HfZr3O2 (C2/m)

HfZr3O2 was derived from Zr2O (Pnnm) by replacing 25% of the Zr by Hf in an ordered pattern.

r2SCAN: meta-GGA DFT, gave the structure
PBEsol: plane-wave DFT, relaxed for itself
SevenNet-0: machine-learned potential, relaxed for itself

Computing times, on virtual CPUs of a shared AMD EPYC server
Method | k-points | One run
r2SCAN | 6×6×6 | 2 min on 1 CPU
PBEsol | 6×6×6 | 74 s on 1 CPU
SevenNet-0 | n/a | under 1 s on 1 CPU
One run is the wall time to compute the 12-atom cell from scratch, at fixed geometry with those k-points, plus any analysis of its bands, orbitals and charges, which differs between methods.

The density of states is a broadened average over interpolated bands, and can be 20% or more from the value at the Fermi level itself.

Formation energy (eV/atom): r2SCAN gives −1.948, PBEsol gives −1.888, SevenNet-0 gives −1.774
Volume per atom (Å³): r2SCAN gives 15.73, PBEsol gives 15.32, SevenNet-0 gives 16.23
Bulk modulus (GPa): PBEsol gives 172, SevenNet-0 gives 127
Density of states within 0.4 eV of E_F (states/eV per atom): r2SCAN gives 0.42, PBEsol gives 0.47
Shear modulus (GPa): PBEsol gives 105, SevenNet-0 gives 47

It has no band gap in r2SCAN, and the states at the Fermi level are mainly Zr d.

At 0 K, r2SCAN finds no imaginary vibration at the zone centre, though SevenNet-0 finds it unstable, with imaginary vibration at the zone centre (down to 95i cm⁻¹).

The crystal is monoclinic (C2/m). Its primitive cell in extended XYZ format, in Å:
12
Lattice="-5.1416 0.0124 -3.2009 5.1416 -0.0124 -3.2009 0.0136 -5.7344 -3.2009" pbc="T T T"
O 0 0 0
O 0 0 -3.201
O -2.564 -2.861 -4.768
O 2.578 -2.873 -4.835
Zr 1.234 -3.787 -3.201
Zr -1.221 -1.948 -6.402
Zr -1.322 -4.807 -4.798
Zr -1.322 -4.807 -8.005
Zr 1.335 -0.928 -1.597
Zr 1.335 -0.928 -4.804
Hf 1.246 -3.803 -6.402
Hf -1.232 -1.931 -3.201